Relaxed structures: ZrRhPdAu

In ZrRhPdAu, one Pd atom in 8 was replaced by Co, Zn or Ag. All runs used one cell of 32 atoms, in which the atoms and the lattice relaxed.

ZrRhPdAu (Pmmm), relaxed in PBEsol:
{"group": "Pmmm", "cell": {"a": 3.812, "b": 3.988, "c": 4.192}, "sites": [["Au", "1g", 0, 0.5, 0.5], ["Pd", "1d", 0.5, 0, 0.5], ["Rh", "1f", 0.5, 0.5, 0], ["Zr", "1a", 0, 0, 0]]}

Co substituting for Pd in ZrRhPdAu (Pmmm), 1 in 8, relaxed in r2SCAN:
{"group": "Fmmm", "cell": {"a": 8.412, "b": 15.257, "c": 16.099}, "sites": [["Au", "16m", 0, 0.1231, 0.1236], ["Au", "16m", 0, 0.125, 0.3753], ["Co", "4a", 0, 0, 0], ["Pd", "4b", 0, 0, 0.5], ["Pd", "8c", 0, 0.25, 0.25], ["Pd", "8h", 0, 0.2488, 0.5], ["Pd", "8i", 0, 0, 0.2508], ["Rh", "16j", 0.25, 0.25, 0.1254], ["Rh", "16n", 0.2485, 0, 0.1246], ["Zr", "16k", 0.25, 0.1259, 0.25], ["Zr", "16o", 0.2433, 0.1214, 0]]}

Co substituting for Pd in ZrRhPdAu (Pmmm), 1 in 8, relaxed in PBEsol:
{"group": "Fmmm", "cell": {"a": 8.328, "b": 15.181, "c": 16.001}, "sites": [["Au", "16m", 0, 0.1232, 0.3763], ["Au", "16m", 0, 0.125, 0.1247], ["Co", "4b", 0, 0, 0.5], ["Pd", "4a", 0, 0, 0], ["Pd", "8c", 0, 0.25, 0.25], ["Pd", "8h", 0, 0.249, 0], ["Pd", "8i", 0, 0, 0.2493], ["Rh", "16j", 0.25, 0.25, 0.1252], ["Rh", "16n", 0.2486, 0, 0.3752], ["Zr", "16k", 0.25, 0.1258, 0.25], ["Zr", "16o", 0.2436, 0.1216, 0.5]]}

Zn substituting for Pd in ZrRhPdAu (Pmmm), 1 in 8, relaxed in r2SCAN:
{"group": "Fmmm", "cell": {"a": 8.465, "b": 15.479, "c": 15.95}, "sites": [["Au", "16m", 0, 0.1237, 0.3774], ["Au", "16m", 0, 0.1248, 0.1256], ["Pd", "4a", 0, 0, 0], ["Pd", "8c", 0, 0.25, 0.25], ["Pd", "8h", 0, 0.2496, 0], ["Pd", "8i", 0, 0, 0.2492], ["Rh", "16j", 0.25, 0.25, 0.1258], ["Rh", "16n", 0.2489, 0, 0.3775], ["Zn", "4b", 0, 0, 0.5], ["Zr", "16k", 0.25, 0.1247, 0.25], ["Zr", "16o", 0.2446, 0.1281, 0]]}

Zn substituting for Pd in ZrRhPdAu (Pmmm), 1 in 8, relaxed in PBEsol:
{"group": "Fmmm", "cell": {"a": 8.388, "b": 15.373, "c": 15.858}, "sites": [["Au", "16m", 0, 0.1239, 0.3772], ["Au", "16m", 0, 0.1249, 0.1255], ["Pd", "4a", 0, 0, 0], ["Pd", "8c", 0, 0.25, 0.25], ["Pd", "8h", 0, 0.2498, 0], ["Pd", "8i", 0, 0, 0.2493], ["Rh", "16j", 0.25, 0.25, 0.1257], ["Rh", "16n", 0.2493, 0, 0.3772], ["Zn", "4b", 0, 0, 0.5], ["Zr", "16k", 0.25, 0.1247, 0.25], ["Zr", "16o", 0.2449, 0.1278, 0]]}

Ag substituting for Pd in ZrRhPdAu (Pmmm), 1 in 8, relaxed in r2SCAN:
{"group": "Fmmm", "cell": {"a": 8.501, "b": 15.414, "c": 16.005}, "sites": [["Ag", "4a", 0, 0, 0], ["Au", "16m", 0, 0.125, 0.3745], ["Au", "16m", 0, 0.1254, 0.1248], ["Pd", "4b", 0, 0, 0.5], ["Pd", "8c", 0, 0.25, 0.25], ["Pd", "8h", 0, 0.2494, 0], ["Pd", "8i", 0, 0, 0.2496], ["Rh", "16j", 0.25, 0.25, 0.1252], ["Rh", "16n", 0.249, 0, 0.3755], ["Zr", "16k", 0.25, 0.1245, 0.25], ["Zr", "16o", 0.2445, 0.1278, 0.5]]}

Ag substituting for Pd in ZrRhPdAu (Pmmm), 1 in 8, relaxed in PBEsol:
{"group": "Fmmm", "cell": {"a": 8.42, "b": 15.317, "c": 15.907}, "sites": [["Ag", "4a", 0, 0, 0], ["Au", "16m", 0, 0.125, 0.3746], ["Au", "16m", 0, 0.1254, 0.1249], ["Pd", "4b", 0, 0, 0.5], ["Pd", "8c", 0, 0.25, 0.25], ["Pd", "8h", 0, 0.2493, 0], ["Pd", "8i", 0, 0, 0.2497], ["Rh", "16j", 0.25, 0.25, 0.1252], ["Rh", "16n", 0.249, 0, 0.3755], ["Zr", "16k", 0.25, 0.1246, 0.25], ["Zr", "16o", 0.2449, 0.1276, 0.5]]}
